Crystal record: Hf5Zr3Si8 (C2)

Hf5Zr3Si8 was derived from ZrSi (Cmcm) by replacing 62.5% of the Zr by Hf in an ordered pattern.

How was it computed?
Structure relaxed by PBE in the program VASP. Relaxed separately: the machine-learned potential PET-OMat-S.

Computing times, on virtual CPUs of a shared server
Method | k-points | One run
PBE (VASP) | 5×5×4 | 4.5 min on 2 CPUs
r2SCAN (VASP) | 5×5×4 | 3.9 min on 6 CPUs
PET-OMat-S | n/a | under 1 s on 1 CPU
One run is the wall time to compute the 16-atom cell from scratch, at fixed geometry with those k-points, plus any analysis of its bands, orbitals and charges, which differs between methods.

The density of states is a broadened average over interpolated bands, and can be 20% or more from the value at the Fermi level itself.

Where are the atoms?
The crystal is monoclinic (C2). Its primitive cell in POSCAR format:
Hf5Zr3Si8
1.0
-1.8707 -4.9421 -3.7472
-1.8707 4.9421 -3.7472
7.4822 0 0.0003
Si Hf Zr
8 5 3
Direct
0.0456 0.2032 0.063
0.0453 0.2037 0.5615
0.5468 0.7044 0.312
0.5463 0.7047 0.8135
0.4549 0.2951 0.1875
0.4539 0.2961 0.6875
0.9543 0.7964 0.4373
0.9536 0.7957 0.9377
0.7704 0.4792 0.0628
0.7703 0.4794 0.562
0.2708 0.9796 0.3122
0.2706 0.9797 0.813
0.7292 0.0208 0.1875
0.7292 0.0208 0.6875
0.2299 0.5211 0.4376
0.2289 0.5201 0.9374

What is known of its stability?
At 0 K, PET-OMat-S finds no imaginary vibration in a supercell of 64 atoms.

What does the calculation predict?
Property | PBE | PET-OMat-S
Formation energy (eV/atom) | −0.861 | −0.862
Volume per atom (Å³) | 17.32 | 17.35
Bulk modulus (GPa) | n/a | 145
Density of states within 0.4 eV of E_F (states/eV per atom) | 0.32 | n/a

It has no band gap in PBE, and the states at the Fermi level are mainly Hf d and Zr d.